Relaxed structures: PrZnSbO

In PrZnSbO, every Pr atom was replaced by La, Ce or Nd. Each began in the structure of PrZnSbO, and the atoms and the lattice relaxed within its symmetry.

PrZnSbO (P4/nmm), spin-polarized, relaxed in LDA (VASP):
{"group": "P4/nmm", "origin": 2, "cell": {"a": 4.05, "c": 9.289}, "sites": [["O", "2a", 0.25, 0.75, 0], ["Pr", "2c", 0.25, 0.25, 0.8802], ["Sb", "2c", 0.25, 0.25, 0.3117], ["Zn", "2b", 0.25, 0.75, 0.5]]}

LaZnSbO (P4/nmm), relaxed in LDA (VASP):
{"group": "P4/nmm", "origin": 2, "cell": {"a": 4.154, "c": 9.316}, "sites": [["La", "2c", 0.25, 0.25, 0.877], ["O", "2a", 0.25, 0.75, 0], ["Sb", "2c", 0.25, 0.25, 0.3183], ["Zn", "2b", 0.25, 0.75, 0.5]]}

CeZnSbO (P4/nmm), spin-polarized, relaxed in LDA (VASP):
{"group": "P4/nmm", "origin": 2, "cell": {"a": 4.061, "c": 9.254}, "sites": [["Ce", "2c", 0.25, 0.25, 0.8761], ["O", "2a", 0.25, 0.75, 0], ["Sb", "2c", 0.25, 0.25, 0.3107], ["Zn", "2b", 0.25, 0.75, 0.5]]}

NdZnSbO (P4/nmm), spin-polarized, relaxed in LDA (VASP):
{"group": "P4/nmm", "origin": 2, "cell": {"a": 4.052, "c": 9.326}, "sites": [["Nd", "2c", 0.25, 0.25, 0.8839], ["O", "2a", 0.25, 0.75, 0], ["Sb", "2c", 0.25, 0.25, 0.3129], ["Zn", "2b", 0.25, 0.75, 0.5]]}
